Relaxed structures: Mg3Au2Ag2

Films of Mg3Au2Ag2 with (0001) faces were cut to different thicknesses. Each has the bulk's composition, and bare surfaces. Indices refer to the conventional cell of the ordered crystal (R-3m). The in-plane lattice was held at the bulk's, and all atoms relaxed.

The (0001) surface of Mg3Au2Ag2 (R-3m), 6.7 Å film, relaxed in r2SCAN:
7
Lattice="4.6038 0 0 -2.3019 3.987 0 0 0 18.7524" pbc="T T F"
Ag 0 2.658 6.736
Mg 2.302 1.329 7.747
Au 0 0 8.02
Mg 0 2.658 9.376
Au 2.302 1.329 10.732
Mg 0 0 11.005
Ag 0 2.658 12.016

The (0001) surface of Mg3Au2Ag2 (R-3m), 6.7 Å film, relaxed in PBEsol:
7
Lattice="4.578 0 0 -2.289 3.9647 0 0 0 18.7524" pbc="T T F"
Ag 0 2.643 6.759
Mg 2.289 1.322 7.69
Au 0 0 8.049
Mg 0 2.643 9.376
Au 2.289 1.322 10.704
Mg 0 0 11.062
Ag 0 2.643 11.994

The (0001) surface of Mg3Au2Ag2 (R-3m), 13.4 Å film, relaxed in r2SCAN:
14
Lattice="4.6038 0 0 -2.3019 3.987 0 0 0 25.4547" pbc="T T F"
Ag 0 2.658 6.732
Mg 2.302 1.329 7.582
Au 0 0 8.107
Mg 0 2.658 9.415
Au 2.302 1.329 10.377
Mg 0 0 11.102
Ag 0 2.658 12.243
Ag 2.302 1.329 13.211
Mg 0 0 14.353
Au 0 2.658 15.077
Mg 2.302 1.329 16.039
Au 0 0 17.348
Mg 0 2.658 17.873
Ag 2.302 1.329 18.723

The (0001) surface of Mg3Au2Ag2 (R-3m), 13.4 Å film, relaxed in PBEsol:
14
Lattice="4.578 0 0 -2.289 3.9647 0 0 0 25.4547" pbc="T T F"
Ag 0 2.643 6.797
Mg 2.289 1.322 7.569
Au 0 0 8.19
Mg 0 2.643 9.456
Au 2.289 1.322 10.373
Mg 0 0 11.149
Ag 0 2.643 12.267
Ag 2.289 1.322 13.188
Mg 0 0 14.306
Au 0 2.643 15.082
Mg 2.289 1.322 15.999
Au 0 0 17.265
Mg 0 2.643 17.885
Ag 2.289 1.322 18.658

The (0001) surface of Mg3Au2Ag2 (R-3m), 20.1 Å film, relaxed in r2SCAN:
21
Lattice="4.6038 0 0 -2.3019 3.987 0 0 0 32.1569" pbc="T T F"
Ag 0 2.658 6.7
Mg 2.302 1.329 7.582
Au 0 0 8.032
Mg 0 2.658 9.391
Au 2.302 1.329 10.399
Mg 0 0 11.049
Ag 0 2.658 12.229
Ag 2.302 1.329 13.223
Mg 0 0 14.259
Au 0 2.658 15.092
Mg 2.302 1.329 16.078
Au 0 0 17.065
Mg 0 2.658 17.898
Ag 2.302 1.329 18.934
Ag 0 0 19.928
Mg 0 2.658 21.108
Au 2.302 1.329 21.758
Mg 0 0 22.766
Au 0 2.658 24.125
Mg 2.302 1.329 24.575
Ag 0 0 25.457

The (0001) surface of Mg3Au2Ag2 (R-3m), 20.1 Å film, relaxed in PBEsol:
21
Lattice="4.578 0 0 -2.289 3.9647 0 0 0 32.1569" pbc="T T F"
Ag 0 2.643 6.793
Mg 2.289 1.322 7.593
Au 0 0 8.154
Mg 0 2.643 9.457
Au 2.289 1.322 10.423
Mg 0 0 11.128
Ag 0 2.643 12.272
Ag 2.289 1.322 13.231
Mg 0 0 14.253
Au 0 2.643 15.11
Mg 2.289 1.322 16.078
Au 0 0 17.047
Mg 0 2.643 17.904
Ag 2.289 1.322 18.926
Ag 0 0 19.885
Mg 0 2.643 21.029
Au 2.289 1.322 21.734
Mg 0 0 22.7
Au 0 2.643 24.002
Mg 2.289 1.322 24.564
Ag 0 0 25.364
